Crystal record: FeGa (P6/mmm)

FeGa was derived from FeGe (P6/mmm) by replacing Ge by Ga.

Method
Structure relaxed by r2SCAN in our DFT code. Relaxed separately: the hybrid HSE06 (our DFT code), PBEsol (our DFT code) and the machine-learned potential MACE-MPA-0.

Computing times, on virtual CPUs of a shared AMD EPYC server
Method | k-points | One run
r2SCAN (our DFT code) | 8×8×9 | 55 s on 1 CPU
r2SCAN (GPAW) | 8×8×9 | not given
PBEsol (our DFT code) | 8×8×9 | 32 s on 1 CPU
r2SCAN+SOC (VASP) | 8×8×9 | not given
TM (VASP) | 8×8×9 | not given
r2SCAN+rVV10 (our DFT code) | 8×8×9 | 32 s on 1 CPU
HSE06 (our DFT code) | 7×7×7 | 34 s on 8 CPUs
HISS (our DFT code) | 7×7×7 | 34 s on 8 CPUs
MACE-MPA-0 | n/a | under 1 s on 1 CPU
PBEsol+DMFT (w2dynamics) | 12×12×12 | not given
One run is the wall time to compute the 6-atom cell from scratch, at fixed geometry with those k-points, plus any analysis of its bands, orbitals and charges, which differs between methods. DMFT's k-points and times are for primitive cells, which can have fewer atoms, and one run covers its bands and all the iterations of its loop.

r2SCAN tends to overstate a metal's moments. HSE06 tends to make a metal's bands too wide and its moments too large, so a GGA is often nearer to measurement. The density of states is a broadened average over interpolated bands, and can be 20% or more from the value at the Fermi level itself. Bulk FeGa was computed with parallel spins. At its relaxed geometry under PBEsol, the lower of two antiparallel starts ends within 15 meV per magnetic atom, so the true order is left open. That test may not hold for r2SCAN, which finds much larger moments.

Structure
The crystal is hexagonal (P6/mmm). Its primitive cell in extended XYZ format, in Å:
6
Lattice="4.9648 0 0 -2.4824 4.2996 0 0 0 4.1691" pbc="T T T"
Fe 2.482 0 0
Fe 1.241 2.15 0
Fe -1.241 2.15 0
Ga 0 0 0
Ga 0 2.866 2.085
Ga 2.482 1.433 2.085

Properties
Property | r2SCAN | HSE06 | PBEsol | MACE-MPA-0
Formation energy (eV/atom) | −0.105 | −0.086 | −0.180 | −0.181
Spin moment per atom (μB) | 1.00 | 1.22 | 0.85 | n/a
Volume per atom (Å³) | 14.83 | 15.85 | 14.24 | 15.15
Bulk modulus (GPa) | n/a | 96 | 141 | 128
Density of states at E_F (states/eV per atom) | 0.45 | 0.32 | 0.52 | n/a
Shear modulus (GPa) | n/a | n/a | 71 | 67
Debye temperature from elasticity (K) | n/a | n/a | 427 | 418

It has no band gap in r2SCAN, and the states at the Fermi level are mainly Fe d. It has none in HSE06 or HISS either. Dynamical mean-field theory (PBEsol+DMFT in w2dynamics; U = 6.6 eV and J = 0.82 eV on Fe d) describes the paramagnet at 600 K. Such results depend on U and J. The paramagnet is a metal whose quasiparticles are damped, so its mass enhancement is rough. It has a mass enhancement of 3.9 and unscreened d moments of up to 1.5 μB.

Experiment
A sample of this composition has been made, with a cell that fits R-3m (Gourdon et al., 2004).

Stability
At 0 K, r2SCAN finds no imaginary vibration at the zone centre.